Relaxed structures: TaNi3

In TaNi3, every Ni atom was replaced by Co, Cu or Pt. Each began in the structure of TaNi3, and the atoms and the lattice relaxed within its symmetry.

TaCo3 (I4/mmm), spin-polarized, relaxed in BEEF-vdW (VASP):
{"group": "I4/mmm", "cell": {"a": 3.658, "c": 7.402}, "sites": [["Co", "2b", 0, 0, 0.5], ["Co", "4d", 0, 0.5, 0.25], ["Ta", "2a", 0, 0, 0]]}

TaCo3 (I4/mmm), spin-polarized, relaxed in r2SCAN+rVV10 (our DFT code):
{"group": "I4/mmm", "cell": {"a": 3.595, "c": 7.423}, "sites": [["Co", "2b", 0, 0, 0.5], ["Co", "4d", 0, 0.5, 0.25], ["Ta", "2a", 0, 0, 0]]}

TaCu3 (Fm-3m), relaxed in BEEF-vdW (VASP):
{"group": "Fm-3m", "cell": {"a": 6.021}, "sites": [["Cu", "4b", 0, 0, 0.5], ["Cu", "8c", 0.25, 0.25, 0.25], ["Ta", "4a", 0, 0, 0]]}

TaPt3 (I4/mmm), relaxed in LDA (VASP):
{"group": "I4/mmm", "cell": {"a": 3.902, "c": 7.98}, "sites": [["Pt", "2b", 0, 0, 0.5], ["Pt", "4d", 0, 0.5, 0.25], ["Ta", "2a", 0, 0, 0]]}

TaPt3 (I4/mmm), relaxed in BEEF-vdW (VASP):
{"group": "I4/mmm", "cell": {"a": 3.98, "c": 8.122}, "sites": [["Pt", "2b", 0, 0, 0.5], ["Pt", "4d", 0, 0.5, 0.25], ["Ta", "2a", 0, 0, 0]]}

TaCu3 (I4/mmm), held on the lattice of TaNi3, relaxed in r2SCAN (our DFT code):
{"group": "I4/mmm", "cell": {"a": 3.599, "c": 7.414}, "sites": [["Cu", "2b", 0, 0, 0.5], ["Cu", "4d", 0, 0.5, 0.25], ["Ta", "2a", 0, 0, 0]]}

TaCu3 (I4/mmm), held on the lattice of TaNi3, relaxed in PBEsol (our DFT code):
{"group": "I4/mmm", "cell": {"a": 3.589, "c": 7.392}, "sites": [["Cu", "2b", 0, 0, 0.5], ["Cu", "4d", 0, 0.5, 0.25], ["Ta", "2a", 0, 0, 0]]}

TaCu3 (I4/mmm), held on the lattice of TaNi3, relaxed in BEEF-vdW (VASP):
{"group": "I4/mmm", "cell": {"a": 3.646, "c": 7.527}, "sites": [["Cu", "2b", 0, 0, 0.5], ["Cu", "4d", 0, 0.5, 0.25], ["Ta", "2a", 0, 0, 0]]}

TaCu3 (I4/mmm), held on the lattice of TaNi3, relaxed in r2SCAN+rVV10 (our DFT code):
{"group": "I4/mmm", "cell": {"a": 3.588, "c": 7.39}, "sites": [["Cu", "2b", 0, 0, 0.5], ["Cu", "4d", 0, 0.5, 0.25], ["Ta", "2a", 0, 0, 0]]}
